AgAlSTe (I212121)

This crystal was built from CuAlSTe (I212121; itself made from CuAlTe2 by substitution) by replacing Cu by Ag.

How was it computed?
Structure relaxed by PBEsol in the program VASP. Relaxed separately: the machine-learned potential PET-OMat-S.

Computing times, on virtual CPUs of a shared Intel Xeon server
Method | k-points | One run
PBEsol (VASP) | 6×6×6 | 2.9 min on 1 CPU
PET-OMat-S | n/a | under 1 s on 1 CPU
One run is the wall time to compute the 8-atom cell from scratch, at fixed geometry with those k-points, plus any analysis of its bands, orbitals and charges, which differs between methods.

Spin-orbit coupling is left out of the properties listed below, though the crystal holds Te. The formation energy's elemental references include the S8 molecule.

What does the calculation predict?
Property | Method and value
Band gap (eV) | PBEsol gives 0.95
Formation energy (eV/atom) | PBEsol gives −0.487, PET-OMat-S gives −0.533
Volume per atom (Å³) | PBEsol gives 24.91, PET-OMat-S gives 26.27
Bulk modulus (GPa) | PET-OMat-S gives 44
Harmonic-mean electron mass (m_e) | PBEsol gives 0.170
Harmonic-mean hole mass (m_e) | PBEsol gives 0.47

In PBEsol the gap is indirect; the valence edge is mainly Te p and Ag d.

What is known of its stability?
At 0 K, PET-OMat-S finds no imaginary vibration in a supercell of 64 atoms.

Where are the atoms?
data_AgAlSTe
_symmetry_space_group_name_H-M 'I212121'
_symmetry_Int_Tables_number 24
_cell_length_a 5.827
_cell_length_b 6.131
_cell_length_c 11.156
_cell_angle_alpha 90
_cell_angle_beta 90
_cell_angle_gamma 90
loop_
_atom_site_label
_atom_site_fract_x
_atom_site_fract_y
_atom_site_fract_z
Al1 0 0.25 0.3884
S1 0.25 0.5464 0
Ag1 0 0.25 0.9034
Te1 0.2438 0 0.25

Al has 2 S at 2.29 and 2 Te at 2.60 Å; Ag has 2 S at 2.57 and 2 Te at 2.74 Å.